Crystal record: Sc5Bi3SbTe (Cm)

Sc5Bi3SbTe was derived from Sc5Bi4Te (I4/m) by replacing 25% of the Bi by Sb in an ordered pattern.

How was it computed?
Structure relaxed by r2SCAN in the program VASP. Relaxed separately: PBEsol (GPAW) and the machine-learned potential MACE-MPA-0.

Computing times, on virtual CPUs of a shared Intel Xeon server
Method | k-points | One run
r2SCAN (VASP) | 7×7×7 | not given
r2SCAN (GPAW) | 7×7×7 | 86 min on 8 CPUs
PBEsol (GPAW) | 7×7×7 | 16 min on 8 CPUs
MACE-MPA-0 | n/a | under 1 s on 1 CPU
One run is the wall time to compute the 10-atom cell from scratch, at fixed geometry with those k-points, plus any analysis of its bands, orbitals and charges, which differs between methods.

The density of states is a broadened average over interpolated bands, and can be 20% or more from the value at the Fermi level itself.

What does the calculation predict?
Property | r2SCAN | PBEsol | MACE-MPA-0
Formation energy (eV/atom) | −1.017 | −0.897 | −0.836
Volume per atom (Å³) | 26.53 | 25.44 | 26.66
Bulk modulus (GPa) | n/a | n/a | 61
Density of states within 0.4 eV of E_F (states/eV per atom) | 0.34 | 0.35 | n/a

It has no band gap in r2SCAN, and the states at the Fermi level are mainly Sc d.

What is known of its stability?
At 0 K, MACE-MPA-0 finds no imaginary vibration in a supercell of 80 atoms.

Where are the atoms?
The crystal is monoclinic, Cm (No. 8), with a = 13.336 Å, b = 5.966 Å, c = 9.430 Å, β = 135.0°. Its sites are Sc 2a (0.0007, 0, 0.996), 2a (0.1973, 0, 0.601), 2a (0.8069, 0, 0.409), 2a (0.6008, 0, 0.799), 2a (0.3944, 0, 0.196); Te 2a (0.5013, 0, 0.002); Sb 2a (0.1005, 0, 0.801); Bi 2a (0.9004, 0, 0.198), 2a (0.2985, 0, 0.400), 2a (0.6992, 0, 0.598).